HgZrS3 (R-3c)

The starting structure is that of Al2O3 (R-3c), with Al replaced by equal parts of Hg and Zr and O replaced by S in one ordered arrangement.

Method
The geometry is from PBEsol (VASP, 450 eV cutoff) under symmetry constraints. Values from the machine-learned potential MACE-MPA-0 follow a separate relaxation.

Computing times, on virtual CPUs of a shared server
Method | k-points | One run
PBEsol (VASP) | 5×5×5 | 2.1 min on 1 CPU
MACE-MPA-0 | n/a | under 1 s on 1 CPU
One run is the wall time to compute the 10-atom cell from scratch, at fixed geometry with those k-points, plus any analysis of its bands, orbitals and charges, which differs between methods.

Spin-orbit coupling is left out of the properties listed below, though the crystal holds Hg. The formation energy's elemental references include the S8 molecule. In PBEsol, the valence edge lies off the points of symmetry and was only roughly located, which at times puts the hole mass 10% or more off.

Structure
data_HgZrS3
_symmetry_space_group_name_H-M 'R-3c'
_symmetry_Int_Tables_number 167
_cell_length_a 6.594
_cell_length_b 6.594
_cell_length_c 17.651
_cell_angle_alpha 90
_cell_angle_beta 90
_cell_angle_gamma 120
loop_
_atom_site_label
_atom_site_fract_x
_atom_site_fract_y
_atom_site_fract_z
S1 0 0.3751 0.25
Zr1 0 0 0
Hg1 0 0 0.25

Zr has 6 S at 2.54 Å; Hg has 3 S at 2.47 Å.

Stability
At 0 K, PBEsol finds no imaginary vibration at the zone centre, though MACE-MPA-0 finds it unstable, with imaginary vibration at the zone centre (down to 37i cm⁻¹).

Properties
Band gap (eV): PBEsol gives 0.61
Formation energy (eV/atom): PBEsol gives −0.903, MACE-MPA-0 gives −0.816
Volume per atom (Å³): PBEsol gives 22.16, MACE-MPA-0 gives 23.44
Bulk modulus (GPa): PBEsol gives 88, MACE-MPA-0 gives 73
Harmonic-mean electron mass (m_e): PBEsol gives 0.331
Harmonic-mean hole mass (m_e): PBEsol gives 0.43
Shear modulus (GPa): PBEsol gives 27, MACE-MPA-0 gives 25

In PBEsol the gap is indirect; the valence edge is mainly S p; the conduction edge is mainly Zr d and Hg s.